Relaxed structures: Mn2SeTe

Biaxial strain was applied to Mn2SeTe in the (0001) plane. Positive strain is tensile. Indices refer to the conventional cell of the ordered crystal (P-6m2). The atoms and the rest of the lattice relaxed, so that the only stress is the imposed one.

Mn2SeTe (P-6m2), -2.4% biaxial strain in the (0001) plane, spin-polarized, relaxed in PBE (GPAW):
{"group": "P-6m2", "cell": {"a": 3.827, "c": 6.456}, "sites": [["Mn", "2i", "2/3", "1/3", 0.269], ["Se", "1b", 0, 0, 0.5], ["Te", "1c", "1/3", "2/3", 0]]}

Mn2SeTe (P-6m2), -1.2% biaxial strain in the (0001) plane, spin-polarized, relaxed in PBE (GPAW):
{"group": "P-6m2", "cell": {"a": 3.874, "c": 6.397}, "sites": [["Mn", "2i", "2/3", "1/3", 0.2684], ["Se", "1b", 0, 0, 0.5], ["Te", "1c", "1/3", "2/3", 0]]}

Mn2SeTe (P-6m2), +1.2% biaxial strain in the (0001) plane, spin-polarized, relaxed in PBE (GPAW):
{"group": "P-6m2", "cell": {"a": 3.968, "c": 6.279}, "sites": [["Mn", "2i", "2/3", "1/3", 0.233], ["Se", "1a", 0, 0, 0], ["Te", "1d", "1/3", "2/3", 0.5]]}

Mn2SeTe (P-6m2), +2.4% biaxial strain in the (0001) plane, spin-polarized, relaxed in PBE (GPAW):
{"group": "P-6m2", "cell": {"a": 4.015, "c": 6.219}, "sites": [["Mn", "2i", "2/3", "1/3", 0.2337], ["Se", "1a", 0, 0, 0], ["Te", "1d", "1/3", "2/3", 0.5]]}

Mn2SeTe (P-6m2), +2.4% biaxial strain in the (0001) plane, other dimensions held, spin-polarized, relaxed in PBE (GPAW):
{"group": "P-6m2", "cell": {"a": 4.015, "c": 6.338}, "sites": [["Mn", "2i", "2/3", "1/3", 0.2664], ["Se", "1b", 0, 0, 0.5], ["Te", "1c", "1/3", "2/3", 0]]}
